Relaxed structures: BaHgSnS4

In BaHgSnS4, one Sn atom in 4 was replaced by Ga, Nb or Bi. All runs used one cell of 28 atoms, in which the atoms and the lattice relaxed.

BaHgSnS4 (Ama2), relaxed in r2SCAN:
{"group": "Ama2", "cell": {"a": 10.954, "b": 10.934, "c": 6.693}, "sites": [["Ba", "4a", 0, 0, 0.0009], ["Hg", "4b", 0.25, 0.3274, 0.0507], ["S", "4b", 0.25, 0.0529, 0.7507], ["S", "4b", 0.25, 0.4024, 0.7078], ["S", "8c", 0.0813, 0.2352, 0.2845], ["Sn", "4b", 0.25, 0.2127, 0.5142]]}

BaHgSnS4 (Ama2), relaxed in PBEsol:
{"group": "Ama2", "cell": {"a": 10.818, "b": 10.772, "c": 6.598}, "sites": [["Ba", "4a", 0, 0, 0.0003], ["Hg", "4b", 0.25, 0.3329, 0.0534], ["S", "4b", 0.25, 0.0536, 0.7583], ["S", "4b", 0.25, 0.4076, 0.7065], ["S", "8c", 0.0787, 0.2364, 0.2807], ["Sn", "4b", 0.25, 0.2138, 0.5135]]}

BaHgSnS4 (Ama2), relaxed in r2SCAN+D3(BJ):
{"group": "Ama2", "cell": {"a": 10.837, "b": 10.843, "c": 6.665}, "sites": [["Ba", "4a", 0, 0, 0.9999], ["Hg", "4b", 0.25, 0.3262, 0.0502], ["S", "4b", 0.25, 0.0524, 0.7519], ["S", "4b", 0.25, 0.4037, 0.7081], ["S", "8c", 0.0793, 0.2343, 0.2845], ["Sn", "4b", 0.25, 0.2126, 0.5141]]}

BaHgSnS4 (Ama2), relaxed in HSE06:
{"group": "Ama2", "cell": {"a": 10.987, "b": 10.953, "c": 6.68}, "sites": [["Ba", "4a", 0, 0, 0.0022], ["Hg", "4b", 0.25, 0.3317, 0.0532], ["S", "4b", 0.25, 0.0535, 0.7498], ["S", "4b", 0.25, 0.4015, 0.707], ["S", "8c", 0.083, 0.2367, 0.2837], ["Sn", "4b", 0.25, 0.2132, 0.5138]]}

Ga substituting for Sn in BaHgSnS4 (Ama2), 1 in 4, relaxed in r2SCAN:
28
Lattice="0 -0.001 6.6818 0 -10.8843 0.0019 10.851 0 0" pbc="T T T"
Ba 0.038 -0.027 0.012
Ba 5.388 -0.027 0.012
S 0.871 -8.013 1.45
S 4.555 -8.013 1.45
S 6.291 -2.898 1.445
S 9.985 -2.898 1.445
S 8.138 -10.313 1.664
S 2.713 -0.652 1.727
S 2.713 -4.262 1.94
S 8.138 -6.494 1.957
Hg 2.713 -9.147 2.959
Hg 8.138 -1.885 2.993
Ga 2.713 -2.322 3.208
Sn 8.138 -8.569 3.25
Ba 0.047 -5.429 3.338
Ba 5.378 -5.429 3.338
S 0.984 -2.519 4.715
S 4.441 -2.519 4.715
S 6.294 -8.333 4.792
S 9.982 -8.333 4.792
S 8.138 -4.881 4.989
S 2.713 -5.972 5.051
S 2.713 -9.825 5.305
S 8.138 -1.085 5.292
Hg 8.138 -7.347 6.36
Hg 2.713 -3.405 6.38
Sn 2.713 -7.753 6.591
Sn 8.138 -3.158 6.59

Ga substituting for Sn in BaHgSnS4 (Ama2), 1 in 4, relaxed in PBEsol:
28
Lattice="0 -0.008 6.5957 0 -10.7149 0.0133 10.7048 0 0" pbc="T T T"
Ba 0.042 -0.035 0.012
Ba 5.311 -0.035 0.012
S 0.832 -7.903 1.463
S 4.52 -7.903 1.463
S 6.177 -2.843 1.456
S 9.88 -2.843 1.456
S 8.029 -10.154 1.605
S 2.676 -0.676 1.655
S 8.029 -6.343 1.947
S 2.676 -4.26 1.926
Hg 2.676 -9.056 2.907
Hg 8.029 -1.808 2.945
Sn 8.029 -8.43 3.22
Ga 2.676 -2.316 3.178
Ba 0.048 -5.342 3.307
Ba 5.304 -5.342 3.307
S 0.937 -2.49 4.67
S 4.416 -2.49 4.67
S 6.18 -8.199 4.763
S 9.877 -8.199 4.763
S 8.029 -4.811 4.886
S 2.676 -5.868 4.96
S 2.676 -9.724 5.242
S 8.029 -1.022 5.236
Hg 8.029 -7.187 6.27
Hg 2.676 -3.383 6.296
Sn 2.676 -7.643 6.514
Sn 8.029 -3.105 6.515

Ga substituting for Sn in BaHgSnS4 (Ama2), 1 in 4, relaxed in r2SCAN+D3(BJ):
28
Lattice="0 -0.0022 6.6559 0 -10.7943 0.0039 10.7343 0 0" pbc="T T T"
Ba 0.035 -0.026 0.018
Ba 5.332 -0.026 0.018
S 0.841 -7.937 1.449
S 4.526 -7.937 1.449
S 6.202 -2.884 1.437
S 9.899 -2.884 1.437
S 8.051 -10.234 1.652
S 2.684 -0.646 1.713
S 8.051 -6.427 1.948
S 2.684 -4.242 1.93
Hg 2.684 -9.06 2.954
Hg 8.051 -1.886 2.984
Sn 8.051 -8.498 3.239
Ga 2.684 -2.306 3.197
Ba 0.046 -5.384 3.333
Ba 5.321 -5.384 3.333
S 0.952 -2.487 4.695
S 4.415 -2.487 4.695
S 6.205 -8.275 4.774
S 9.896 -8.275 4.774
S 2.684 -5.915 5.028
S 8.051 -4.849 4.961
S 2.684 -9.755 5.286
S 8.051 -1.066 5.267
Hg 8.051 -7.303 6.341
Hg 2.684 -3.366 6.356
Sn 2.684 -7.686 6.57
Sn 8.051 -3.135 6.564

Ga substituting for Sn in BaHgSnS4 (Ama2), 1 in 4, relaxed in HSE06:
28
Lattice="0 0.0072 6.6819 0 -10.985 -0.0114 10.8246 0 0" pbc="T T T"
Ba 0.042 -10.978 0.01
Ba 5.37 -10.978 0.01
S 0.877 -8.094 1.444
S 4.535 -8.094 1.444
S 6.283 -2.901 1.465
S 9.954 -2.901 1.465
S 8.118 -10.4 1.684
S 2.706 -0.647 1.691
S 2.706 -4.295 1.929
S 8.118 -6.575 1.953
Hg 2.706 -9.298 2.917
Hg 8.118 -1.836 2.98
Ga 2.706 -2.327 3.133
Sn 8.118 -8.637 3.247
Ba 0.05 -5.508 3.316
Ba 5.363 -5.508 3.316
S 1.042 -2.554 4.72
S 4.371 -2.554 4.72
S 6.29 -8.381 4.789
S 9.946 -8.381 4.789
S 8.118 -4.905 5.017
S 2.706 -6.032 5.053
S 2.706 -9.873 5.293
S 8.118 -1.121 5.308
Hg 8.118 -7.348 6.329
Hg 2.706 -3.548 6.344
Sn 2.706 -7.819 6.583
Sn 8.118 -3.178 6.612

Nb substituting for Sn in BaHgSnS4 (Ama2), 1 in 4, spin-polarized, relaxed in r2SCAN:
28
Lattice="0 0.0127 6.7125 0 -10.8536 -0.0219 10.9311 0 0" pbc="T T T"
Ba 0.012 -0.013 0.034
Ba 5.453 -0.013 0.034
S 0.889 -7.982 1.419
S 4.576 -7.982 1.419
S 6.357 -2.893 1.432
S 10.04 -2.893 1.432
S 8.198 -10.285 1.653
S 2.733 -0.669 1.754
S 8.198 -6.485 1.942
S 2.733 -4.173 2.005
Hg 2.733 -9.021 2.975
Hg 8.198 -1.897 3.015
Sn 8.198 -8.552 3.251
Ba 0.016 -5.432 3.325
Ba 5.45 -5.432 3.325
Nb 2.733 -2.315 3.398
S 0.821 -2.496 4.697
S 4.645 -2.496 4.697
S 6.35 -8.308 4.788
S 10.047 -8.308 4.788
S 2.733 -5.964 5.025
S 8.198 -4.852 4.997
S 2.733 -9.81 5.289
S 8.198 -1.047 5.306
Hg 2.733 -3.439 6.348
Hg 8.198 -7.303 6.36
Sn 2.733 -7.732 6.583
Sn 8.198 -3.122 6.602

Nb substituting for Sn in BaHgSnS4 (Ama2), 1 in 4, spin-polarized, relaxed in PBEsol:
28
Lattice="0 0.0058 6.6378 0 -10.6945 -0.0109 10.7558 0 0" pbc="T T T"
Ba 0.014 -0.024 0.037
Ba 5.364 -0.024 0.037
S 0.845 -7.891 1.441
S 4.532 -7.891 1.441
S 6.218 -2.844 1.452
S 9.916 -2.844 1.452
S 8.067 -10.139 1.607
S 2.689 -0.675 1.694
S 8.067 -6.348 1.941
S 2.689 -4.176 1.989
Hg 2.689 -8.869 2.969
Hg 8.067 -1.821 2.972
Sn 8.067 -8.425 3.235
Ba 0.017 -5.358 3.307
Ba 5.361 -5.358 3.307
Nb 2.689 -2.304 3.318
S 0.799 -2.441 4.625
S 4.579 -2.441 4.625
S 6.214 -8.184 4.774
S 9.92 -8.184 4.774
S 2.689 -5.888 4.94
S 8.067 -4.788 4.908
S 2.689 -9.74 5.232
S 8.067 -0.995 5.263
Hg 8.067 -7.155 6.288
Hg 2.689 -3.403 6.254
Sn 2.689 -7.65 6.515
Sn 8.067 -3.08 6.547

Nb substituting for Sn in BaHgSnS4 (Ama2), 1 in 4, spin-polarized, relaxed in r2SCAN+D3(BJ):
28
Lattice="0 0.0116 6.6823 0 -10.7624 -0.0203 10.8142 0 0" pbc="T T T"
Ba 0.014 -0.016 0.041
Ba 5.394 -0.016 0.041
S 0.859 -7.906 1.412
S 4.548 -7.906 1.412
S 6.268 -2.881 1.425
S 9.953 -2.881 1.425
S 8.111 -10.206 1.636
S 2.704 -0.656 1.735
S 8.111 -6.419 1.932
S 2.704 -4.144 1.994
Hg 2.704 -8.93 2.965
Hg 8.111 -1.898 3.004
Sn 8.111 -8.484 3.238
Ba 0.017 -5.389 3.317
Ba 5.39 -5.389 3.317
Nb 2.704 -2.287 3.39
S 0.788 -2.469 4.681
S 4.619 -2.469 4.681
S 6.26 -8.252 4.767
S 9.961 -8.252 4.767
S 2.704 -5.903 5.001
S 8.111 -4.818 4.963
S 2.704 -9.743 5.261
S 8.111 -1.026 5.28
Hg 8.111 -7.258 6.335
Hg 2.704 -3.379 6.328
Sn 2.704 -7.666 6.553
Sn 8.111 -3.099 6.571

Nb substituting for Sn in BaHgSnS4 (Ama2), 1 in 4, spin-polarized, relaxed in HSE06:
28
Lattice="0 0.0164 6.6819 0 -10.8917 -0.0278 10.9726 0 0" pbc="T T T"
Ba 0.014 -10.89 0.003
Ba 5.473 -10.89 0.003
S 0.91 -8.023 1.407
S 4.576 -8.023 1.407
S 6.399 -2.879 1.439
S 10.06 -2.879 1.439
S 8.229 -10.307 1.645
S 2.743 -0.685 1.741
S 8.229 -6.508 1.933
S 2.743 -4.183 1.972
Hg 2.743 -9.162 2.905
Hg 8.229 -1.848 2.989
Sn 8.229 -8.568 3.232
Ba 0.018 -5.456 3.287
Ba 5.468 -5.456 3.287
Nb 2.743 -2.333 3.401
S 0.849 -2.541 4.713
S 4.637 -2.541 4.713
S 6.393 -8.311 4.765
S 10.066 -8.311 4.765
S 2.743 -5.978 5.005
S 8.229 -4.846 4.979
S 2.743 -9.827 5.263
S 8.229 -1.05 5.294
Hg 8.229 -7.263 6.303
Hg 2.743 -3.505 6.3
Sn 2.743 -7.758 6.545
Sn 8.229 -3.116 6.58

Bi substituting for Sn in BaHgSnS4 (Ama2), 1 in 4, spin-polarized, relaxed in r2SCAN:
28
Lattice="0 -0.0513 6.7216 0 -10.9573 0.0844 10.9876 0 0" pbc="T T T"
S 0.896 -8.039 1.453
S 4.598 -8.039 1.453
S 6.393 -2.898 1.494
S 10.089 -2.898 1.494
S 2.747 -0.493 1.456
S 8.241 -10.413 1.773
S 8.241 -6.569 2.02
S 2.747 -4.444 2.041
Hg 2.747 -9.091 3.008
Hg 8.241 -1.933 3.066
Sn 8.241 -8.641 3.321
Ba 5.498 -5.506 3.399
Ba 10.984 -5.506 3.399
Bi 2.747 -2.233 3.362
S 6.392 -8.401 4.858
S 10.09 -8.401 4.858
S 0.797 -2.723 5.015
S 4.697 -2.723 5.015
S 2.747 -6.132 5.053
S 8.241 -4.944 5.093
S 2.747 -9.946 5.305
S 8.241 -1.121 5.357
Hg 8.241 -7.392 6.429
Hg 2.747 -3.715 6.444
Sn 2.747 -7.879 6.637
Sn 8.241 -3.19 6.67
Ba 5.527 -10.971 6.775
Ba 10.955 -10.971 6.775

Bi substituting for Sn in BaHgSnS4 (Ama2), 1 in 4, spin-polarized, relaxed in PBEsol:
28
Lattice="0 -0.0493 6.6164 0 -10.7817 0.0811 10.8618 0 0" pbc="T T T"
S 2.715 -0.507 1.379
S 0.858 -7.925 1.463
S 4.573 -7.925 1.463
S 6.291 -2.841 1.464
S 10.001 -2.841 1.464
S 8.146 -10.236 1.688
S 8.146 -6.399 1.994
S 2.715 -4.408 2.041
Hg 2.715 -9.031 2.94
Hg 8.146 -1.846 2.977
Sn 8.146 -8.486 3.27
Bi 2.715 -2.188 3.346
Ba 0.002 -5.412 3.351
Ba 5.429 -5.412 3.351
S 6.291 -8.251 4.805
S 10.002 -8.251 4.805
S 2.715 -6.044 4.931
S 8.146 -4.859 4.938
S 0.751 -2.696 4.989
S 4.68 -2.696 4.989
S 2.715 -9.86 5.24
S 8.146 -1.037 5.258
Hg 8.146 -7.215 6.31
Hg 2.715 -3.706 6.34
Sn 2.715 -7.769 6.545
Sn 8.146 -3.122 6.538
Ba 5.465 -10.792 6.672
Ba 10.827 -10.792 6.672

Bi substituting for Sn in BaHgSnS4 (Ama2), 1 in 4, spin-polarized, relaxed in r2SCAN+D3(BJ):
28
Lattice="0 -0.0496 6.6941 0 -10.8631 0.0821 10.8758 0 0" pbc="T T T"
S 0.867 -7.96 1.446
S 4.571 -7.96 1.446
S 2.719 -0.49 1.442
S 6.307 -2.882 1.486
S 10.006 -2.882 1.486
S 8.157 -10.329 1.756
S 8.157 -6.498 2.006
S 2.719 -4.411 2.033
Hg 2.719 -8.997 2.999
Hg 8.157 -1.932 3.056
Sn 8.157 -8.567 3.305
Ba 5.441 -5.457 3.389
Ba 10.872 -5.457 3.389
Bi 2.719 -2.203 3.355
S 6.306 -8.337 4.835
S 10.008 -8.337 4.835
S 2.719 -6.076 5.021
S 0.765 -2.694 4.998
S 4.673 -2.694 4.998
S 8.157 -4.906 5.062
S 2.719 -9.878 5.279
S 8.157 -1.097 5.331
Hg 8.157 -7.34 6.403
Hg 2.719 -3.668 6.422
Sn 2.719 -7.811 6.608
Sn 8.157 -3.162 6.641
Ba 5.472 -10.875 6.751
Ba 10.842 -10.875 6.751

Bi substituting for Sn in BaHgSnS4 (Ama2), 1 in 4, spin-polarized, relaxed in HSE06:
28
Lattice="0 -0.0559 6.7112 0 -10.9822 0.0916 11.0201 0 0" pbc="T T T"
S 0.917 -8.076 1.459
S 4.593 -8.076 1.459
S 6.429 -2.89 1.495
S 10.101 -2.89 1.495
S 2.755 -0.503 1.457
S 8.265 -10.431 1.783
S 8.265 -6.596 2.027
S 2.755 -4.436 2.059
Hg 2.755 -9.165 2.984
Hg 8.265 -1.886 3.04
Sn 8.265 -8.657 3.326
Ba 5.514 -5.521 3.391
Ba 11.016 -5.521 3.391
Bi 2.755 -2.243 3.372
S 6.429 -8.407 4.862
S 10.101 -8.407 4.862
S 0.826 -2.748 5.012
S 4.684 -2.748 5.012
S 2.755 -6.151 5.065
S 8.265 -4.954 5.095
S 2.755 -9.961 5.301
S 8.265 -1.138 5.354
Hg 8.265 -7.364 6.407
Hg 2.755 -3.782 6.429
Sn 2.755 -7.909 6.633
Sn 8.265 -3.196 6.663
Ba 5.541 -11.003 6.763
Ba 10.989 -11.003 6.763
